Relaxed structures: InGaMgO4

The amount of N in InGaMgO4 was varied, by putting it in place of one O atom (next to 3 In and 1 Mg) in cells of 28 and 7 atoms. In each cell the atoms and the lattice relaxed.

N substituting for O (next to 3 In and 1 Mg) in InGaMgO4 (R3m), 6.25% N, spin-polarized, relaxed in PBEsol (Quantum ESPRESSO):
{"group": "R3m", "cell": {"a": 6.684, "c": 25.468}, "sites": [["Ga", "3a", 0, 0, 0.7125], ["Ga", "9b", 0.0003, 0.5001, 0.7123], ["In", "3a", 0, 0, 0.498], ["In", "9b", 0.1671, 0.3341, 0.831], ["Mg", "3a", 0, 0, 0.2868], ["Mg", "9b", 0.0004, 0.5002, 0.2839], ["N", "3a", 0, 0, 0.2054], ["O", "3a", 0, 0, 0.3746], ["O", "3a", 0, 0, 0.6352], ["O", "3a", 0, 0, 0.7895], ["O", "9b", 0.0004, 0.5002, 0.2052], ["O", "9b", 0.0013, 0.5006, 0.3767], ["O", "9b", 0.0031, 0.5015, 0.6356], ["O", "9b", 0.169, 0.3381, 0.1212]]}

N substituting for O (next to 3 In and 1 Mg) in InGaMgO4 (R3m), 25% N, spin-polarized, relaxed in PBEsol (Quantum ESPRESSO):
7
Lattice="3.3303 0 0 1.6652 2.8842 0 -1.6652 0.9614 8.7296" pbc="T T T"
In 1.665 2.884 0.124
O 1.665 0.961 1.227
Ga 1.665 0.961 3.174
O 1.665 2.884 3.223
O 1.665 0.961 5.123
Mg 1.665 2.884 5.61
N 1.665 2.884 7.708
